Triclinic Zn3CdAl2P2N8 from first principles

Zn3CdAl2P2N8 was derived from Zn2InPN4 (Pmn21) by replacing 25% of the Zn by Cd in an ordered pattern, then replacing In by Al.

Method
The DFT code relaxed the cell in HSE06, with the DFT code's soft PAW datasets, plane waves to 420 eV, Gaussian smearing of 0.02 eV, and energies, forces and stresses corrected to twice the k-points along each axis by r2SCAN's change. A copy was also relaxed with r2SCAN and r2SCAN+SOC.

Computing times, on virtual CPUs of a shared AMD EPYC server
Method | k-points | One run
HSE06 | 3×3×3 | 1.7 min on 1 CPU
r2SCAN | 4×4×5 | 1.7 min on 1 CPU
r2SCAN+SOC | 4×4×5 | 1.8 min on 2 CPUs
HISS | 3×3×3 | 1.8 min on 1 CPU
One run is the wall time to compute the 16-atom cell from scratch, at fixed geometry with those k-points, plus any analysis of its bands, orbitals and charges, which differs between methods. Semilocal runs correct the energies, forces and stresses of HSE06 and HISS for a coarse k-mesh, and a single run's time leaves them out.

The formation energy's elemental references include orthorhombic P. The HSE06 k-mesh is coarse, which can put its gap about 0.05 eV off.

Properties
Property | HSE06 | r2SCAN | r2SCAN+SOC
Band gap (eV) | 3.59 | 2.63 | 2.63
Formation energy (eV/atom) | −0.648 | −0.740 | −0.740
Volume per atom (Å³) | 10.81 | 10.81 | 10.81
Harmonic-mean electron mass (m_e) | n/a | 0.325 | n/a

In HSE06 the gap is direct. The hybrid HISS in a DFT program disagrees on the band gap, giving 4.60 eV.

Stability
At 0 K, HSE06 finds no imaginary vibration at the zone centre.

Structure
The crystal is triclinic (P1). Its primitive cell in POSCAR format:
Zn3CdAl2P2N8
1.0
6.0674 -0.0095 -0.0058
-0.0077 5.5685 0.0169
-0.0045 0.0164 5.1186
N P Cd Zn Al
8 2 1 3 2
Direct
0.9837 0.6006 0.1369
0.5013 0.3923 0.6353
0.9988 0.3485 0.6797
0.5158 0.6389 0.1799
0.2297 0.2122 0.1051
0.2709 0.8091 0.5677
0.771 0.1825 0.0976
0.7293 0.8097 0.5989
0.9961 0.3357 0.0026
0.5037 0.6624 0.4963
0.2476 0.8379 0.997
0.2522 0.1758 0.5025
0.7515 0.8307 0.9986
0.7478 0.1677 0.5021
0.9965 0.6438 0.4998
0.5044 0.3522 0.003